Relaxed structures: YTaO4

In YTaO4, one Y atom in 4 was replaced by Sc or Hf. All runs used one cell of 24 atoms, in which the atoms and the lattice relaxed.

Sc substituting for Y in YTaO4 (C2/c), 1 in 4, relaxed in PBE (VASP):
24
Lattice="0.1912 -5.4923 3.8366 0.1912 5.4923 3.8366 -6.9675 0 0.02" pbc="T T T"
O -5.981 -0.392 0.892
Ta -0.812 1.114 0.969
O -2.62 -0.331 1.102
O -1.003 -2.253 2.554
O -4.56 3.166 2.566
O -0.63 0.355 2.754
Sc -5.953 -1.484 2.895
Ta -2.469 -1.118 2.885
Y -2.469 4.038 2.885
O -4.309 0.355 3.016
O -3.936 -2.253 3.216
O -0.379 3.166 3.204
O -6.205 -3.172 4.408
O -2.713 2.319 4.495
O -2.319 -0.331 4.668
Y -4.135 -4.046 4.81
Ta -4.127 1.114 4.801
Y -0.613 1.446 4.797
O -5.925 -0.392 4.898
O -2.035 -3.173 5.111
O -5.51 2.321 5.218
O -3.975 0.332 6.598
Ta -5.762 -1.111 6.732
O -0.581 0.332 6.845

Hf substituting for Y in YTaO4 (C2/c), 1 in 4, spin-polarized, relaxed in PBE (VASP):
24
Lattice="0.1857 -5.4545 3.8604 0.1857 5.4545 3.8604 -6.9215 0 0.0276" pbc="T T T"
O -5.929 -0.444 0.934
Ta -0.841 1.072 1.01
O -2.56 -0.268 1.073
O -0.96 -2.221 2.489
O -4.54 3.117 2.584
O -0.526 0.298 2.803
Hf -5.917 -1.481 2.92
Ta -2.456 -1.051 2.906
Y -2.456 4.024 2.906
O -4.386 0.298 3.008
O -0.372 3.117 3.227
O -3.952 -2.221 3.323
O -6.204 -3.142 4.375
O -2.714 2.344 4.518
O -2.353 -0.268 4.738
Y -4.12 -4.002 4.823
Ta -4.072 1.072 4.801
Y -0.607 1.452 4.849
O -5.905 -0.444 4.905
O -2.013 -3.11 5.154
O -5.444 2.312 5.325
O -4.019 0.323 6.646
Ta -5.731 -1.101 6.78
O -0.522 0.323 6.886
